Relaxed structures: Cu2ZnGeTe4

In Cu2ZnGeTe4, one Cu atom in 8 was replaced by Co or Hg. All runs used one cell of 32 atoms, in which the atoms and the lattice relaxed.

Co substituting for Cu in Cu2ZnGeTe4 (I-42m), 1 in 8, spin-polarized, relaxed in r2SCAN:
{"group": "I-4", "cell": {"a": 8.554, "c": 23.948}, "sites": [["Co", "2d", 0, 0.5, 0.75], ["Cu", "2a", 0, 0, 0], ["Cu", "2b", 0, 0, 0.5], ["Cu", "2c", 0, 0.5, 0.25], ["Cu", "4e", 0, 0, 0.2489], ["Cu", "4f", 0, 0.5, 0.0007], ["Ge", "8g", 0.2486, 0.2488, 0.1246], ["Te", "8g", 0, 0.2492, 0.4411], ["Te", "8g", 0.0003, 0.2506, 0.1913], ["Te", "8g", 0.0004, 0.2505, 0.9418], ["Te", "8g", 0.0013, 0.7504, 0.6914], ["Zn", "8g", 0.2471, 0.751, 0.1243]]}

Co substituting for Cu in Cu2ZnGeTe4 (I-42m), 1 in 8, spin-polarized, relaxed in PBEsol (doubtful):
{"group": "I-4", "cell": {"a": 8.465, "c": 23.688}, "sites": [["Co", "2d", 0, 0.5, 0.75], ["Cu", "2a", 0, 0, 0], ["Cu", "2b", 0, 0, 0.5], ["Cu", "2c", 0, 0.5, 0.25], ["Cu", "4e", 0, 0, 0.2499], ["Cu", "4f", 0, 0.5, 0.0004], ["Ge", "8g", 0.2465, 0.2499, 0.6256], ["Te", "8g", 0.0001, 0.2504, 0.9419], ["Te", "8g", 0.0008, 0.2502, 0.192], ["Te", "8g", 0.002, 0.2493, 0.4415], ["Te", "8g", 0.0059, 0.7437, 0.6944], ["Zn", "8g", 0.2474, 0.7516, 0.125]]}

Hg substituting for Cu in Cu2ZnGeTe4 (I-42m), 1 in 8, relaxed in r2SCAN:
{"group": "I-4", "cell": {"a": 8.62, "c": 24.118}, "sites": [["Cu", "2a", 0, 0, 0], ["Cu", "2b", 0, 0, 0.5], ["Cu", "2c", 0, 0.5, 0.25], ["Cu", "4e", 0, 0, 0.2472], ["Cu", "4f", 0, 0.5, 0.5018], ["Ge", "8g", 0.2439, 0.2512, 0.1232], ["Hg", "2d", 0, 0.5, 0.75], ["Te", "8g", 0.0001, 0.2489, 0.9417], ["Te", "8g", 0.0011, 0.7478, 0.4435], ["Te", "8g", 0.0019, 0.7483, 0.1912], ["Te", "8g", 0.0025, 0.7692, 0.6851], ["Zn", "8g", 0.2419, 0.7481, 0.1219]]}

Hg substituting for Cu in Cu2ZnGeTe4 (I-42m), 1 in 8, relaxed in PBEsol:
{"group": "I-4", "cell": {"a": 8.567, "c": 23.841}, "sites": [["Cu", "2a", 0, 0, 0], ["Cu", "2b", 0, 0, 0.5], ["Cu", "2c", 0, 0.5, 0.25], ["Cu", "4e", 0, 0, 0.247], ["Cu", "4f", 0, 0.5, 0.5019], ["Ge", "8g", 0.2438, 0.2511, 0.1232], ["Hg", "2d", 0, 0.5, 0.75], ["Te", "8g", 0.0001, 0.7478, 0.4442], ["Te", "8g", 0.0014, 0.2488, 0.9423], ["Te", "8g", 0.003, 0.7482, 0.1918], ["Te", "8g", 0.0037, 0.7699, 0.6855], ["Zn", "8g", 0.2418, 0.748, 0.1218]]}
